Relaxed structures: TlLuS2

A uniaxial stress strained TlLuS2 along [0001]. Positive strain is tensile. The atoms and the rest of the lattice relaxed, so that the only stress is the imposed one.

TlLuS2 (R-3m), -1% uniaxial strain along [0001], relaxed in PBEsol (GPAW):
{"group": "R-3m", "cell": {"a": 3.882, "c": 21.942}, "sites": [["Lu", "3b", 0, 0, 0.5], ["S", "6c", 0, 0, 0.2329], ["Tl", "3a", 0, 0, 0]]}

TlLuS2 (R-3m), +1% uniaxial strain along [0001], relaxed in PBEsol (GPAW):
{"group": "R-3m", "cell": {"a": 3.86, "c": 22.385}, "sites": [["Lu", "3b", 0, 0, 0.5], ["S", "6c", 0, 0, 0.2326], ["Tl", "3a", 0, 0, 0]]}

TlLuS2 (R-3m), +2% uniaxial strain along [0001], relaxed in PBEsol (GPAW):
{"group": "R-3m", "cell": {"a": 3.85, "c": 22.607}, "sites": [["Lu", "3b", 0, 0, 0.5], ["S", "6c", 0, 0, 0.2324], ["Tl", "3a", 0, 0, 0]]}

TlLuS2 (R-3m), +2% uniaxial strain along [0001], other dimensions held, relaxed in PBEsol (GPAW):
{"group": "R-3m", "cell": {"a": 3.871, "c": 22.607}, "sites": [["Lu", "3b", 0, 0, 0.5], ["S", "6c", 0, 0, 0.2321], ["Tl", "3a", 0, 0, 0]]}
